Relaxed structures: BaTiP2

In BaTiP2, a fraction x of the Ti atoms was replaced by Hf. Every composition used one cell of 12 atoms with 3 of these sites, and the atoms and the lattice relaxed.

BaTiP2 (C2/m), relaxed in r2SCAN (our DFT code):
{"group": "C2/m", "cell": {"a": 6.686, "b": 3.858, "c": 7.411, "beta": 107.47}, "sites": [["Ba", "2a", 0, 0, 0], ["P", "4i", 0.228, 0, 0.6837], ["Ti", "2d", 0, 0.5, 0.5]]}

BaTiP2 (C2/m), relaxed in PBEsol (our DFT code):
{"group": "C2/m", "cell": {"a": 6.559, "b": 3.793, "c": 7.323, "beta": 107.41}, "sites": [["Ba", "2a", 0, 0, 0], ["P", "4i", 0.2282, 0, 0.6842], ["Ti", "2d", 0, 0.5, 0.5]]}

BaTiP2 (C2/m), relaxed in TM (VASP):
{"group": "C2/m", "cell": {"a": 6.61, "b": 3.82, "c": 7.375, "beta": 107.41}, "sites": [["Ba", "2a", 0, 0, 0], ["P", "4i", 0.2282, 0, 0.6841], ["Ti", "2d", 0, 0.5, 0.5]]}

BaTiP2 (C2/m), relaxed in r2SCAN+D3(BJ)+SOC (our DFT code):
{"group": "C2/m", "cell": {"a": 6.633, "b": 3.829, "c": 7.382, "beta": 107.42}, "sites": [["Ba", "2a", 0, 0, 0], ["P", "4i", 0.2282, 0, 0.6843], ["Ti", "2d", 0, 0.5, 0.5]]}

BaTiP2 (C2/m), relaxed in HSE06 (our DFT code):
{"group": "C2/m", "cell": {"a": 6.661, "b": 3.842, "c": 7.372, "beta": 107.48}, "sites": [["Ba", "2a", 0, 0, 0], ["P", "4i", 0.2279, 0, 0.6838], ["Ti", "2d", 0, 0.5, 0.5]]}

BaTiP2 (C2/m), relaxed in HSEsol+SOC (our DFT code):
{"group": "C2/m", "cell": {"a": 6.585, "b": 3.797, "c": 7.326, "beta": 107.38}, "sites": [["Ba", "2a", 0, 0, 0], ["P", "4i", 0.228, 0, 0.6841], ["Ti", "2d", 0, 0.5, 0.5]]}

BaTiP2 (C2/m), relaxed in optB88-vdW (SIESTA):
{"group": "C2/m", "cell": {"a": 6.718, "b": 3.88, "c": 7.413, "beta": 107.59}, "sites": [["Ba", "2a", 0, 0, 0], ["P", "4i", 0.2283, 0, 0.6847], ["Ti", "2d", 0, 0.5, 0.5]]}

Ba3HfTi2P6 (C2/m), relaxed in PBEsol (our DFT code):
{"group": "C2/m", "cell": {"a": 6.626, "b": 11.487, "c": 7.389, "beta": 107.42}, "sites": [["Ba", "2a", 0, 0, 0], ["Ba", "4g", 0, 0.3353, 0], ["Hf", "2d", 0, 0.5, 0.5], ["P", "4i", 0.2211, 0, 0.6873], ["P", "8j", 0.2339, 0.3294, 0.6894], ["Ti", "4h", 0, 0.1672, 0.5]]}

Ba3HfTi2P6 (C2/m), relaxed in TM (VASP):
{"group": "C2/m", "cell": {"a": 6.672, "b": 11.556, "c": 7.435, "beta": 107.41}, "sites": [["Ba", "2a", 0, 0, 0], ["Ba", "4g", 0, 0.3352, 0], ["Hf", "2d", 0, 0.5, 0.5], ["P", "4i", 0.2217, 0, 0.687], ["P", "8j", 0.2333, 0.3297, 0.6888], ["Ti", "4h", 0, 0.1666, 0.5]]}

Ba3HfTi2P6 (C2/m), relaxed in r2SCAN+D3(BJ)+SOC (our DFT code):
{"group": "C2/m", "cell": {"a": 6.702, "b": 11.6, "c": 7.441, "beta": 107.46}, "sites": [["Ba", "2a", 0, 0, 0], ["Ba", "4g", 0, 0.335, 0], ["Hf", "2d", 0, 0.5, 0.5], ["P", "4i", 0.2217, 0, 0.687], ["P", "8j", 0.2332, 0.3297, 0.6889], ["Ti", "4h", 0, 0.1672, 0.5]]}

Ba3HfTi2P6 (C2/m), relaxed in HSE06 (our DFT code):
{"group": "C2/m", "cell": {"a": 6.733, "b": 11.651, "c": 7.44, "beta": 107.55}, "sites": [["Ba", "2a", 0, 0, 0], ["Ba", "4g", 0, 0.3352, 0], ["Hf", "2d", 0, 0.5, 0.5], ["P", "4i", 0.2202, 0, 0.6868], ["P", "8j", 0.2338, 0.329, 0.6888], ["Ti", "4h", 0, 0.1671, 0.5]]}

Ba3HfTi2P6 (C2/m), relaxed in HSEsol+SOC (our DFT code):
{"group": "C2/m", "cell": {"a": 6.66, "b": 11.521, "c": 7.389, "beta": 107.45}, "sites": [["Ba", "2a", 0, 0, 0], ["Ba", "4g", 0, 0.3355, 0], ["Hf", "2d", 0, 0.5, 0.5], ["P", "4i", 0.2201, 0, 0.687], ["P", "8j", 0.234, 0.329, 0.6891], ["Ti", "4h", 0, 0.1671, 0.5]]}

Ba3HfTi2P6 (C2/m), relaxed in optB88-vdW (SIESTA):
{"group": "C2/m", "cell": {"a": 6.776, "b": 11.733, "c": 7.471, "beta": 107.59}, "sites": [["Ba", "2a", 0, 0, 0], ["Ba", "4g", 0, 0.3347, 0], ["Hf", "2d", 0, 0.5, 0.5], ["P", "4i", 0.2226, 0, 0.6875], ["P", "8j", 0.2329, 0.3301, 0.689], ["Ti", "4h", 0, 0.167, 0.5]]}

Ba3Hf2TiP6 (C2/m), relaxed in PBEsol (our DFT code):
{"group": "C2/m", "cell": {"a": 6.695, "b": 11.593, "c": 7.443, "beta": 107.44}, "sites": [["Ba", "2b", 0, 0.5, 0], ["Ba", "4g", 0, 0.1685, 0], ["Hf", "4h", 0, 0.3337, 0.5], ["P", "4i", 0.2389, 0.5, 0.694], ["P", "8j", 0.2269, 0.1629, 0.6921], ["Ti", "2c", 0, 0, 0.5]]}

Ba3Hf2TiP6 (C2/m), relaxed in HSE06 (our DFT code):
{"group": "C2/m", "cell": {"a": 6.803, "b": 11.777, "c": 7.498, "beta": 107.61}, "sites": [["Ba", "2b", 0, 0.5, 0], ["Ba", "4g", 0, 0.1684, 0], ["Hf", "4h", 0, 0.3336, 0.5], ["P", "4i", 0.2392, 0.5, 0.6933], ["P", "8j", 0.2264, 0.1625, 0.6916], ["Ti", "2c", 0, 0, 0.5]]}

Ba3Hf2TiP6 (C2/m), relaxed in optB88-vdW (SIESTA):
{"group": "C2/m", "cell": {"a": 6.834, "b": 11.829, "c": 7.52, "beta": 107.61}, "sites": [["Ba", "2b", 0, 0.5, 0], ["Ba", "4g", 0, 0.168, 0], ["Hf", "4h", 0, 0.3336, 0.5], ["P", "4i", 0.2371, 0.5, 0.6929], ["P", "8j", 0.2274, 0.1635, 0.6915], ["Ti", "2c", 0, 0, 0.5]]}

BaHfP2 (C2/m), relaxed in TM (VASP):
{"group": "C2/m", "cell": {"a": 6.788, "b": 3.915, "c": 7.528, "beta": 107.45}, "sites": [["Ba", "2a", 0, 0, 0], ["Hf", "2d", 0, 0.5, 0.5], ["P", "4i", 0.2317, 0, 0.6952]]}

BaHfP2 (C2/m), relaxed in r2SCAN+D3(BJ)+SOC (our DFT code):
{"group": "C2/m", "cell": {"a": 6.829, "b": 3.94, "c": 7.538, "beta": 107.56}, "sites": [["Ba", "2a", 0, 0, 0], ["Hf", "2d", 0, 0.5, 0.5], ["P", "4i", 0.2317, 0, 0.6952]]}

BaHfP2 (C2/m), relaxed in HSEsol+SOC (our DFT code):
{"group": "C2/m", "cell": {"a": 6.798, "b": 3.923, "c": 7.493, "beta": 107.59}, "sites": [["Ba", "2a", 0, 0, 0], ["Hf", "2d", 0, 0.5, 0.5], ["P", "4i", 0.2321, 0, 0.6963]]}

BaHfP2 (C2/m), relaxed in optB88-vdW (SIESTA):
{"group": "C2/m", "cell": {"a": 6.89, "b": 3.975, "c": 7.561, "beta": 107.65}, "sites": [["Ba", "2a", 0, 0, 0], ["Hf", "2d", 0, 0.5, 0.5], ["P", "4i", 0.2317, 0, 0.6952]]}
